Computed properties of CsRb3Cl2Br2 (I4/mmm)

This crystal was modelled from Cs2ClBr (P4/mmm; itself made from CsCl by substitution) by replacing 75% of the Cs by Rb in an ordered pattern.

Method
Quantum ESPRESSO relaxed the cell in PBE, with GBRV 1.5 ultrasoft PBE pseudopotentials, cutoffs of 40 Ry for the orbitals and 320 Ry for the density, and Gaussian smearing of 0.02 eV. That geometry also served for the hybrid HSE06@PBE (GPAW). A copy was also relaxed with the machine-learned potential PET-OMAD-S.

Computing times, on virtual CPUs of a shared server
Method | k-points | One run
PBE (Quantum ESPRESSO) | 4×4×4 | 2.7 min on 2 CPUs
HSE06@PBE (GPAW) | 2×2×2 | not given
PET-OMAD-S | n/a | under 1 s on 1 CPU
One run is the wall time to compute the 8-atom cell from scratch, at fixed geometry with those k-points, plus any analysis of its bands, orbitals and charges, which differs between methods.

The formation energy's elemental references include the Br2 molecule.

Structure
The crystal is tetragonal (I4/mmm). Its primitive cell in POSCAR format:
CsRb3Cl2Br2
1.0
-4.9159 4.9159 0
-4.9159 -4.9159 0
4.9159 0 6.9922
Cl Br Rb Cs
2 2 3 1
Direct
0.25 0.25 0.5
0.75 0.75 0.5
0.007 0.507 0.0139
0.493 0.993 0.9861
0 0 0
0.5 0.5 0
0.25 0.75 0.5
0.75 0.25 0.5

Cs has 2 Br at 3.59 and 4 Cl at 3.48 Å.

Properties
Band gap (eV): PBE gives 4.45, HSE06@PBE gives 5.57
Formation energy (eV/atom): PBE gives −1.917, PET-OMAD-S gives −1.909
Volume per atom (Å³): PBE gives 42.24, PET-OMAD-S gives 39.30
Bulk modulus (GPa): PET-OMAD-S gives 14
Shear modulus (GPa): PET-OMAD-S gives 7
Debye temperature from elasticity (K): PET-OMAD-S gives 144

In PBE the gap is direct in this ordered cell; the valence edge is mainly Br p and Cl p.

Stability
At 0 K, PBE finds no imaginary vibration at the zone centre.